Relaxed structures: HfTa2C2Si

In HfTa2C2Si, every Ta atom was replaced by V, Nb or Mo. Each began in the structure of HfTa2C2Si, and the atoms and the lattice relaxed within its symmetry.

HfMo2C2Si (P3m1), held on the lattice of HfTa2C2Si, relaxed in PBE (VASP):
{"group": "P3m1", "cell": {"a": 3.234, "c": 9.06}, "sites": [["C", "1b", "1/3", "2/3", 0.8696], ["C", "1c", "2/3", "1/3", 0.154], ["Hf", "1c", "2/3", "1/3", 0.7324], ["Mo", "1a", 0, 0, 0.0063], ["Mo", "1b", "1/3", "2/3", 0.2534], ["Si", "1a", 0, 0, 0.4843]]}
